Computed properties of Sr2Mg3As2O2 (I4/mmm)

Sr2Mg3As2O2 was built from Pb2Zn3As2O2 (I4/mmm; itself made from Ba2Zn3As2O2 by substitution) by replacing Zn by Mg, then replacing Pb by Sr.

How was it computed?
PBEsol: plane-wave DFT (VASP), gave the structure
HSE06: hybrid DFT (VASP), at the PBEsol geometry
MACE-MPA-0: machine-learned potential, relaxed for itself

Computing times, on virtual CPUs of a shared server
Method | k-points | One run
PBEsol (VASP) | 7×7×7 | 2.6 min on 1 CPU
HSE06 (VASP) | 4×4×4 | 11 min on 8 CPUs
MACE-MPA-0 | n/a | under 1 s on 1 CPU
One run is the wall time to compute the 9-atom cell from scratch, at fixed geometry with those k-points, plus any analysis of its bands, orbitals and charges, which differs between methods.

What does the calculation predict?
Property | PBEsol | HSE06 | MACE-MPA-0
Band gap (eV) | 1.19 | 1.97 | n/a
Formation energy (eV/atom) | −1.731 | n/a | −1.728
Volume per atom (Å³) | 18.46 | n/a | 18.56
Bulk modulus (GPa) | 65 | n/a | 68
Harmonic-mean electron mass (m_e) | 0.294 | n/a | n/a
Shear modulus (GPa) | 49 | n/a | 48
Highest TO phonon at Γ (cm⁻¹) | 465 | n/a | 496

In PBEsol the gap is indirect; the valence edge is mainly As p.

What is known of its stability?
At 0 K, PBEsol finds no imaginary vibration at the zone centre.

Where are the atoms?
The crystal is tetragonal (I4/mmm). Its primitive cell in POSCAR format:
Sr2Mg3As2O2
1.0
0 -4.1659 0
-4.1659 0 0
2.0829 -2.0829 -9.5733
O Mg As Sr
2 3 2 2
Direct
0.5 0 0
0 0.5 0
0 0 0
0.25 0.25 0.5
0.75 0.75 0.5
0.1648 0.8352 0.6704
0.8352 0.1648 0.3296
0.582 0.418 0.836
0.418 0.582 0.164

Sr has 4 O at 2.61 Å.